Computed properties of Sc3CF3 (R-3)

The starting structure is a calculated one from the Alexandria database (agm005948551).

Method
We optimised the atoms and lattice with plane-wave r2SCAN+D3(BJ) in our DFT code, keeping the symmetry. We then ran the hybrid HSE06+D3(BJ) (our DFT code) on the result. For comparison we relaxed it with rVV10 (our DFT code).

Computing times, on virtual CPUs of a shared Intel Xeon server
Method | k-points | One run
r2SCAN+D3(BJ) (our DFT code) | 7×7×7 | 91 s on 2 CPUs
r2SCAN+D3(BJ) (VASP) | 7×7×7 | not given
rVV10 (our DFT code) | 7×7×7 | 2 min on 1 CPU
r2SCAN+D3(BJ)-ATM (our DFT code) | 7×7×7 | 60 s on 1 CPU
TM (VASP) | 7×7×7 | not given
HSE06+D3(BJ) (our DFT code) | 7×7×7 | 86 s on 8 CPUs
One run is the wall time to compute the 14-atom cell from scratch, at fixed geometry with those k-points, plus any analysis of its bands, orbitals and charges, which differs between methods.

The formation energy's elemental references include diamond-cubic C. HSE06+D3(BJ) tends to make a metal's bands too wide and its moments too large, so a GGA is often nearer to measurement. The density of states is a broadened average over interpolated bands, and can be 20% or more from the value at the Fermi level itself.

Structure
The crystal is trigonal, R-3 (No. 148, hexagonal axes), with a = 5.698 Å, c = 19.555 Å. Its sites are C 6c (0, 0, 0.1668); F 18f (0.0201, 0.3490, 0.0460); Sc 18f (0.3327, 0.0198, 0.2327).

Properties
Property | Method and value
Formation energy (eV/atom) | r2SCAN+D3(BJ) gives −2.743, rVV10 gives −2.582
Volume per atom (Å³) | r2SCAN+D3(BJ) gives 13.09, rVV10 gives 13.58
Bulk modulus (GPa) | rVV10 gives 72
Density of states within 0.4 eV of E_F (states/eV per atom) | r2SCAN+D3(BJ) gives 0.39, HSE06+D3(BJ) gives 0.33, rVV10 gives 0.41
Shear modulus (GPa) | rVV10 gives 43
Highest phonon at Γ (cm⁻¹) | rVV10 gives 570

It has no band gap in r2SCAN+D3(BJ), and the states at the Fermi level are mainly Sc d. It has none in HSE06+D3(BJ) either.

Stability
At 0 K, rVV10 finds no imaginary vibration at the zone centre.